Relaxed structures: In2Al3As5

In In2Al3As5, every As atom was replaced by P or Sb. Each began in the structure of In2Al3As5, and the atoms and the lattice relaxed within its symmetry.

In2Al3P5 (I-4m2), relaxed in LDA (Quantum ESPRESSO):
{"group": "I-4m2", "cell": {"a": 3.95, "c": 27.878}, "sites": [["Al", "2a", 0, 0, 0], ["Al", "4e", 0, 0, 0.2028], ["In", "4e", 0, 0, 0.3986], ["P", "2c", 0, 0.5, 0.25], ["P", "4f", 0, 0.5, 0.0464], ["P", "4f", 0, 0.5, 0.6564]]}

In2Al3Sb5 (I-4m2), relaxed in LDA (Quantum ESPRESSO):
{"group": "I-4m2", "cell": {"a": 4.422, "c": 30.999}, "sites": [["Al", "2a", 0, 0, 0], ["Al", "4e", 0, 0, 0.2021], ["In", "4e", 0, 0, 0.3989], ["Sb", "2c", 0, 0.5, 0.25], ["Sb", "4f", 0, 0.5, 0.0473], ["Sb", "4f", 0, 0.5, 0.6549]]}
